Relaxed structures: CdZn2S3

In CdZn2S3, one S atom in 15 (next to 2 Cd and 2 Zn) was replaced by Cl or As. All runs used one cell of 30 atoms, in which the atoms and the lattice relaxed.

Cl substituting for S (next to 2 Cd and 2 Zn) in CdZn2S3 (I-4m2), 1 in 15, relaxed in r2SCAN:
30
Lattice="-3.9091 7.8762 0 7.814 3.9359 0 -1.9524 -5.9061 -8.5112" pbc="T T T"
Cd 1.933 -1.976 -8.506
Cd -1.933 1.976 -8.506
S -0.036 -1.964 -6.896
S 3.906 -1.998 -6.902
S -3.906 1.998 -6.902
S 0.036 1.964 -6.896
Cl 3.907 1.968 -6.791
Zn 0 0 -5.61
Zn -0.006 3.921 -5.591
Zn -3.903 3.955 -5.591
Zn 3.914 -0.2 -5.447
Zn 3.9 4.136 -5.447
S -1.94 0.006 -4.258
S 1.94 -0.006 -4.258
S -1.955 3.938 -4.262
S 1.934 3.933 -4.24
S 1.97 7.879 -4.24
Zn -1.941 1.979 -2.945
Zn 1.972 1.954 -2.931
Zn 5.842 1.982 -2.931
Zn -1.968 5.897 -2.945
Zn 1.952 5.906 -2.921
S 0.005 1.945 -1.64
S 3.907 1.968 -1.611
S -0.015 5.944 -1.635
S 3.92 5.869 -1.635
S 3.9 9.867 -1.64
Cd 0.074 3.942 -0.111
Cd 3.831 7.87 -0.111
Cd 0 0 -0.01

Cl substituting for S (next to 2 Cd and 2 Zn) in CdZn2S3 (I-4m2), 1 in 15, relaxed in PBEsol:
30
Lattice="-3.8837 7.8254 0 7.7655 3.9118 0 -1.9409 -5.8686 -8.434" pbc="T T T"
Cd 1.92 -1.965 -8.427
Cd -1.92 1.965 -8.427
S -0.034 -1.951 -6.834
S 3.88 -1.986 -6.846
S -3.88 1.986 -6.846
S 0.034 1.951 -6.834
Cl 3.883 1.956 -6.759
Zn 0 0 -5.557
Zn -3.878 3.927 -5.542
Zn -0.006 3.899 -5.542
Zn 3.889 -0.186 -5.411
Zn 3.876 4.097 -5.411
S -1.928 0.002 -4.216
S 1.928 -0.002 -4.216
S -1.942 3.913 -4.221
S 1.923 3.907 -4.201
S 1.959 7.83 -4.201
Zn 1.958 1.944 -2.898
Zn -1.932 1.965 -2.916
Zn 5.808 1.968 -2.898
Zn -1.952 5.86 -2.916
Zn 1.941 5.869 -2.894
S 0.002 1.932 -1.617
S 3.883 1.956 -1.589
S 3.895 5.83 -1.613
S -0.013 5.907 -1.613
S 3.88 9.805 -1.617
Cd 0.088 3.918 -0.113
Cd 3.794 7.82 -0.113
Cd 0 0 -0.007

As substituting for S (next to 2 Cd and 2 Zn) in CdZn2S3 (I-4m2), 1 in 15, spin-polarized, relaxed in r2SCAN:
30
Lattice="-3.8599 7.8632 0 7.7115 3.9274 0 -1.9258 -5.8953 -8.5277" pbc="T T T"
Cd 1.895 -1.979 -8.508
Cd -1.895 1.979 -8.508
Cd 1.926 5.895 -8.513
S -0.092 -1.951 -6.919
S -3.841 2.033 -6.894
S 0.092 1.951 -6.919
S -0.019 5.83 -6.894
As 3.856 1.964 -6.813
Zn 3.867 -0.084 -5.569
Zn 0 0 -5.601
Zn 0.01 3.894 -5.584
Zn -3.87 3.97 -5.584
Zn 3.844 4.012 -5.569
S -1.917 0.03 -4.253
S 1.917 -0.03 -4.253
S -1.93 3.932 -4.252
S 1.914 3.943 -4.22
S 1.938 7.848 -4.22
Zn 1.949 1.945 -2.961
Zn 5.763 1.983 -2.961
Zn -1.92 1.966 -2.944
Zn -1.939 5.897 -2.944
Zn 1.926 5.895 -2.929
S 0.017 1.929 -1.636
S 3.856 1.964 -1.601
S 3.858 5.847 -1.619
S -0.007 5.944 -1.619
S 3.834 9.862 -1.636
Cd -0.07 3.927 -0.128
Cd 3.922 7.863 -0.128

As substituting for S (next to 2 Cd and 2 Zn) in CdZn2S3 (I-4m2), 1 in 15, spin-polarized, relaxed in PBEsol:
30
Lattice="-3.8341 7.8113 0 7.6569 3.8999 0 -1.9114 -5.8556 -8.4593" pbc="T T T"
Cd 1.884 -1.964 -8.442
Cd -1.884 1.964 -8.442
Cd 1.911 5.856 -8.449
S -0.085 -1.936 -6.867
S 0.085 1.936 -6.867
As 3.828 1.95 -6.763
S -3.816 2.022 -6.845
S -0.018 5.789 -6.845
Zn 0 0 -5.559
Zn 3.841 -0.088 -5.531
Zn -3.842 3.947 -5.544
Zn 0.008 3.865 -5.544
Zn 3.816 3.988 -5.531
S -1.905 0.032 -4.219
S 1.905 -0.032 -4.219
S -1.917 3.906 -4.217
S 1.9 3.916 -4.188
S 1.922 7.795 -4.188
Zn 1.936 1.931 -2.938
Zn -1.907 1.955 -2.914
Zn 5.721 1.969 -2.938
Zn -1.927 5.856 -2.914
Zn 1.911 5.856 -2.902
S 0.02 1.918 -1.618
S 3.828 1.95 -1.584
S 3.83 5.81 -1.6
S -0.007 5.901 -1.6
S 3.803 9.794 -1.618
Cd -0.073 3.899 -0.118
Cd 3.896 7.812 -0.118
